Crystal record: Na2ZnSiO4 (C2221)

This crystal was built from Na2ZnGeO4 (C2221; itself made from LiAlO2 by substitution) by replacing Ge by Si.

Method
Structure relaxed by PBEsol in the program VASP. Also run on that structure: the hybrid HSE06@PBE (GPAW). Relaxed separately: the machine-learned potential MACE-MPA-0+D3(BJ).

Computing times, on virtual CPUs of a shared server
Method | k-points | One run
PBEsol (VASP) | 5×5×4 | not given
r2SCAN (VASP) | 5×5×4 | not given
HSE06@PBE (GPAW) | 3×3×2 | 4.3 min on 4 CPUs
One run is the wall time to compute the 16-atom cell from scratch, at fixed geometry with those k-points, plus any analysis of its bands, orbitals and charges, which differs between methods.

The HSE06@PBE k-mesh misses a band edge, which was reached by a step of 0.13 eV along the PBEsol bands.

Structure
The crystal is orthorhombic (C2221). Its primitive cell in POSCAR format:
Na2ZnSiO4
1.0
3.7813 -3.8115 0
3.7813 3.8115 0
0 0 7.0957
O Na Zn Si
8 4 2 2
Direct
0.6121 0.267 0.973
0.2192 0.1645 0.1926
0.8355 0.7808 0.3074
0.7808 0.8355 0.6926
0.1645 0.2192 0.8074
0.267 0.6121 0.027
0.733 0.3879 0.527
0.3879 0.733 0.473
0.7051 0.7051 0
0.7984 0.2016 0.25
0.2949 0.2949 0.5
0.2016 0.7984 0.75
0.1955 0.8045 0.25
0.8045 0.1955 0.75
0.6903 0.6903 0.5
0.3097 0.3097 0

Stability
At 0 K, MACE-MPA-0+D3(BJ) finds it unstable, with imaginary vibration in a supercell of 64 atoms (down to 60i cm⁻¹).

Properties
Method | Band gap (eV) | Formation energy (eV/atom) | Volume per atom (Å³) | Bulk modulus (GPa)
PBEsol | 3.16 | −2.194 | 12.78 | n/a
HSE06@PBE | 5.03 | n/a | n/a | n/a
MACE-MPA-0+D3(BJ) | n/a | −2.327 | 12.85 | 72

In PBEsol the gap is indirect; the valence edge is mainly O p; the conduction edge is mainly O s, Na s and Zn s. Local-orbital revPBE+D3(BJ) in the program CP2K has no result, as its relaxation didn't settle in 14 steps.